Relaxed structures: Cu3NbSe3Te

In Cu3NbSe3Te, every Cu atom was replaced by Li, Ag or Au. Each began in the structure of Cu3NbSe3Te, and the atoms and the lattice relaxed within its symmetry.

Cu3NbSe3Te (R3m), relaxed in WC (GPAW):
{"group": "R3m", "cell": {"a": 8.089, "c": 9.616}, "sites": [["Cu", "9b", 0.0025, 0.5013, 0.6674], ["Nb", "3a", 0, 0, 0.1678], ["Se", "9b", 0.1691, 0.3382, 0.7487], ["Te", "3a", 0, 0, 0.4431]]}

Cu3NbSe3Te (R3m), relaxed in r2SCAN+D3(BJ)-ATM (our DFT code):
{"group": "R3m", "cell": {"a": 8.12, "c": 9.7}, "sites": [["Cu", "9b", 0.0034, 0.5017, 0.667], ["Nb", "3a", 0, 0, 0.168], ["Se", "9b", 0.1696, 0.3392, 0.7497], ["Te", "3a", 0, 0, 0.4413]]}

Li3NbSe3Te (R3m), relaxed in PBEsol (our DFT code):
{"group": "R3m", "cell": {"a": 9.051, "c": 10.421}, "sites": [["Li", "9b", 0.0074, 0.5037, 0.6665], ["Nb", "3a", 0, 0, 0.1694], ["Se", "9b", 0.1898, 0.3796, 0.7567], ["Te", "3a", 0, 0, 0.4202]]}

Li3NbSe3Te (R3m), relaxed in WC (GPAW):
{"group": "R3m", "cell": {"a": 9.121, "c": 10.571}, "sites": [["Li", "9b", 0.0077, 0.5039, 0.6663], ["Nb", "3a", 0, 0, 0.1695], ["Se", "9b", 0.1909, 0.3818, 0.7581], ["Te", "3a", 0, 0, 0.4165]]}

Ag3NbSe3Te (R3m), relaxed in r2SCAN (our DFT code):
{"group": "R3m", "cell": {"a": 9.002, "c": 10.434}, "sites": [["Ag", "9b", 0.1687, 0.3374, 0.0024], ["Nb", "3a", 0, 0, 0.166], ["Se", "9b", 0.1844, 0.3687, 0.7527], ["Te", "3a", 0, 0, 0.4278]]}

Ag3NbSe3Te (R3m), relaxed in WC (GPAW):
{"group": "R3m", "cell": {"a": 8.831, "c": 10.281}, "sites": [["Ag", "9b", 0.1683, 0.3367, 0.0025], ["Nb", "3a", 0, 0, 0.166], ["Se", "9b", 0.1814, 0.3628, 0.7518], ["Te", "3a", 0, 0, 0.4305]]}

Au3NbSe3Te (R3m), relaxed in r2SCAN (our DFT code):
{"group": "R3m", "cell": {"a": 8.768, "c": 10.281}, "sites": [["Au", "9b", 0.1705, 0.341, 0.0023], ["Nb", "3a", 0, 0, 0.1654], ["Se", "9b", 0.1789, 0.3577, 0.7504], ["Te", "3a", 0, 0, 0.4358]]}

Au3NbSe3Te (R3m), relaxed in WC (GPAW):
{"group": "R3m", "cell": {"a": 8.701, "c": 10.19}, "sites": [["Au", "9b", 0.17, 0.3399, 0.0026], ["Nb", "3a", 0, 0, 0.1651], ["Se", "9b", 0.1776, 0.3552, 0.7497], ["Te", "3a", 0, 0, 0.437]]}

Au3NbSe3Te (R3m), relaxed in r2SCAN+D3(BJ)-ATM (our DFT code):
{"group": "R3m", "cell": {"a": 8.706, "c": 10.184}, "sites": [["Au", "9b", 0.1706, 0.3412, 0.0024], ["Nb", "3a", 0, 0, 0.1651], ["Se", "9b", 0.1775, 0.355, 0.7493], ["Te", "3a", 0, 0, 0.4389]]}
